Relaxed structures: Rh4Sn3Sb

One point defect at a time was put into Rh4Sn3Sb: Sb vacancy; Sn interstitial; B interstitial. The perfect cell has 32 atoms. Its lattice was held, and the atoms relaxed.

Rh4Sn3Sb (Pm), relaxed in r2SCAN:
{"group": "Pm", "cell": {"a": 5.826, "b": 3.885, "c": 6.588, "beta": 90.09}, "sites": [["Rh", "1a", 0.0007, 0, 0.0061], ["Rh", "1a", 0.506, 0, 0.0822], ["Rh", "1b", 0.4927, 0.5, 0.4978], ["Rh", "1b", 0.9877, 0.5, 0.5755], ["Sb", "1b", 0.7939, 0.5, 0.2051], ["Sn", "1a", 0.2041, 0, 0.3806], ["Sn", "1a", 0.6986, 0, 0.705], ["Sn", "1b", 0.2932, 0.5, 0.8741]]}

Rh4Sn3Sb (Pm), relaxed in PBEsol:
{"group": "Pm", "cell": {"a": 5.799, "b": 3.898, "c": 6.465, "beta": 90.08}, "sites": [["Rh", "1a", 0.0033, 0, 0.0018], ["Rh", "1a", 0.5086, 0, 0.0863], ["Rh", "1b", 0.4902, 0.5, 0.4933], ["Rh", "1b", 0.9853, 0.5, 0.5799], ["Sb", "1b", 0.797, 0.5, 0.2015], ["Sn", "1a", 0.2006, 0, 0.3844], ["Sn", "1a", 0.6953, 0, 0.7011], ["Sn", "1b", 0.2964, 0.5, 0.8781]]}

A neutral Sb vacancy in Rh4Sn3Sb (Pm), 32-atom cell, relaxed in r2SCAN:
31
Lattice="-5.8171 0 -6.5868 5.8349 0 -6.5884 -5.826 -7.7695 0.0008" pbc="T T T"
Rh -5.808 -7.72 -13.117
Rh -2.872 -3.77 -12.68
Sb -1.188 -1.938 -11.852
Sn -4.572 -7.754 -10.674
Sn -4.572 -3.9 -10.674
Rh -2.961 -1.891 -9.89
Rh -2.928 -5.827 -9.802
Rh -5.898 -5.827 -9.406
Rh -0.068 -1.941 -9.443
Sn -1.724 -3.866 -8.553
Sn -7.535 -7.755 -8.503
Sn -4.147 -5.827 -7.417
Sn -4.175 -1.96 -7.42
Sn 1.651 -1.925 -7.421
Rh -5.776 -3.879 -6.532
Rh 0.009 -3.934 -6.53
Rh 0.05 -0.006 -6.532
Rh -2.869 -3.881 -6.069
Rh -2.881 -0.114 -6.093
Rh 2.957 -0.004 -6.069
Sb -1.197 -1.946 -5.265
Sb -1.244 -5.827 -5.226
Sn -4.686 -7.701 -4.102
Sn -4.686 -3.953 -4.102
Rh -2.962 -5.827 -3.267
Rh -2.97 -1.994 -3.303
Rh -0.077 -1.943 -2.856
Rh -5.853 -5.827 -2.682
Sn -1.733 -0.019 -1.966
Sn -1.718 -3.899 -1.916
Sn -4.034 -5.827 -0.745

A neutral Sb vacancy in Rh4Sn3Sb (Pm), 32-atom cell, relaxed in PBEsol:
31
Lattice="-5.7898 0 -6.4642 5.8073 0 -6.4657 -5.7986 -7.7957 0.0007" pbc="T T T"
Rh -2.829 -3.805 -12.394
Sb -1.157 -1.939 -11.652
Sn -4.587 -7.785 -10.453
Sn -4.587 -3.908 -10.453
Rh -2.917 -5.847 -9.703
Rh -2.96 -1.893 -9.737
Rh -5.884 -5.847 -9.197
Rh -0.08 -1.952 -9.227
Sn -7.525 -7.785 -8.362
Sn -1.749 -3.888 -8.43
Sn -4.097 -5.847 -7.27
Sn -4.124 -1.959 -7.25
Sn 1.675 -1.939 -7.251
Rh 0.021 -7.749 -6.454
Rh 0.021 -3.945 -6.454
Rh -5.739 -7.791 -6.432
Rh -5.739 -3.903 -6.432
Rh -2.844 -3.896 -5.931
Rh -2.838 -0.093 -5.929
Rh 2.955 -0.001 -5.931
Sb -1.207 -5.847 -5.15
Sb -1.166 -1.958 -5.187
Sn -4.686 -7.727 -4.004
Sn -4.686 -3.966 -4.004
Rh -2.969 -2.004 -3.272
Rh -2.96 -5.847 -3.235
Rh -0.089 -1.946 -2.763
Rh -5.839 -5.847 -2.608
Sn -1.758 -0.01 -1.965
Sn -1.735 -3.909 -1.898
Sn -3.992 -5.847 -0.699

A neutral B interstitial in Rh4Sn3Sb (Pm), 32-atom cell, relaxed in r2SCAN:
33
Lattice="-5.8171 0 -6.5868 5.8349 0 -6.5884 -5.826 -7.7695 0.0008" pbc="T T T"
Rh -5.754 -7.723 -13.121
Rh -2.777 -3.826 -12.601
Sb -1.111 -1.882 -11.765
Sn -4.54 -3.826 -10.777
Sn -4.604 -7.694 -10.638
Rh -2.897 -5.768 -9.873
Rh -2.897 -1.884 -9.873
Rh -0.012 -1.871 -9.322
Rh -5.826 -5.716 -9.244
B -5.499 -3.826 -8.634
Sn -7.55 -7.719 -8.47
Sn -1.724 -7.702 -8.471
Sn -1.716 -3.826 -8.493
Sn 1.762 -1.843 -7.379
Sn -3.98 -5.799 -7.323
Sn -3.98 -1.853 -7.323
Rh -5.793 -3.826 -6.638
Rh 0.066 -3.826 -6.564
Rh -5.763 -7.699 -6.534
Rh -8.635 -7.685 -5.952
Rh -2.809 -7.736 -5.953
Rh -2.823 -3.826 -5.961
Sb -6.946 -5.77 -5.177
Sb -1.122 -5.769 -5.202
Sb -1.122 -1.883 -5.202
Sn -4.613 -7.727 -4.05
Sn -4.597 -3.826 -4.038
Rh -2.907 -5.821 -3.331
Rh -2.907 -1.831 -3.331
Rh -5.847 -5.781 -2.734
Rh -0.009 -1.936 -2.657
Sn -2.02 -3.826 -1.919
Sn -4.073 -5.809 -0.791

A neutral B interstitial in Rh4Sn3Sb (Pm), 32-atom cell, relaxed in PBEsol:
33
Lattice="-5.7898 0 -6.4642 5.8073 0 -6.4657 -5.7986 -7.7957 0.0007" pbc="T T T"
Rh -2.739 -3.839 -12.354
Sb -1.093 -1.88 -11.558
Sn -4.535 -3.839 -10.59
Sn -4.603 -7.722 -10.41
Rh -2.904 -5.786 -9.711
Rh -2.904 -1.892 -9.711
Rh -5.812 -5.733 -9.061
Rh -0.028 -1.881 -9.113
B -5.438 -3.839 -8.467
Sn -1.737 -3.839 -8.361
Sn -7.529 -7.742 -8.34
Sn -1.731 -7.732 -8.341
Sn -3.956 -5.818 -7.16
Sn -3.956 -1.859 -7.16
Sn 1.776 -1.852 -7.218
Rh -5.754 -3.839 -6.496
Rh 0.076 -3.839 -6.488
Rh -11.524 -7.748 -6.436
Rh -5.726 -7.725 -6.437
Rh -2.786 -7.761 -5.817
Rh -8.585 -7.712 -5.817
Rh -2.801 -3.839 -5.825
Sb -6.901 -5.797 -5.092
Sb -1.103 -5.786 -5.136
Sb -1.103 -1.891 -5.136
Sn -4.612 -7.751 -3.945
Sn -4.594 -3.839 -3.927
Rh -2.904 -5.836 -3.295
Rh -2.904 -1.841 -3.295
Rh -5.835 -5.796 -2.648
Rh -0.022 -1.945 -2.596
Sn -1.994 -3.839 -1.914
Sn -4.031 -5.826 -0.753
